Relaxed structures: MgAgCl3

The crystal structure of MgAgCl3 was changed from R-3 to P-31m or P21/m. The composition was held, and the atoms and the lattice relaxed within each structure's symmetry.

MgAgCl3 (R-3), relaxed in r2SCAN (VASP):
{"group": "R-3", "cell": {"a": 6.51, "c": 18.138}, "sites": [["Ag", "6c", 0, 0, 0.1365], ["Cl", "18f", 0.0077, 0.634, 0.9216], ["Mg", "6c", 0, 0, 0.3377]]}

MgAgCl3 (P-31m), relaxed in PBEsol (VASP):
{"group": "P-31m", "cell": {"a": 6.547, "c": 6.038}, "sites": [["Ag", "2e", 0, 0, 0.2458], ["Cl", "6k", 0, 0.3748, 0.2364], ["Mg", "2c", "1/3", "2/3", 0]]}

MgAgCl3 (P-31m), relaxed in HSE06 (VASP) (doubtful: it relaxed to a cell whose proportions differ from the given one's by over 8%):
{"group": "P-31m", "cell": {"a": 6.612, "c": 6.707}, "sites": [["Ag", "2e", 0, 0, 0.2312], ["Cl", "6k", 0, 0.378, 0.2137], ["Mg", "2c", "1/3", "2/3", 0]]}

MgAgCl3 (P21/m), relaxed in PBEsol (VASP):
{"group": "P2_1/m", "cell": {"a": 7.025, "b": 3.705, "c": 8.879, "beta": 96.6}, "sites": [["Ag", "2e", 0.1702, 0.75, 0.3879], ["Cl", "2e", 0.0837, 0.75, 0.6723], ["Cl", "2e", 0.2924, 0.25, 0.9997], ["Cl", "2e", 0.4982, 0.75, 0.3253], ["Mg", "2e", 0.3944, 0.75, 0.8344]]}
